Relaxed structures: Na6ZnGa2

In Na6ZnGa2, a fraction x of the Na atoms was replaced by Li. Every composition used one cell of 9 atoms with 6 of these sites, and the atoms and the lattice relaxed.

Na6ZnGa2 (C2/m), relaxed in PBEsol (GPAW):
{"group": "C2/m", "cell": {"a": 9.144, "b": 5.315, "c": 10.17, "beta": 108.08}, "sites": [["Ga", "4i", 0.0768, 0, 0.2514], ["Na", "4i", 0.0811, 0.5, 0.729], ["Na", "4i", 0.191, 0, 0.5701], ["Na", "4i", 0.1949, 0.5, 0.0897], ["Zn", "2a", 0, 0, 0]]}
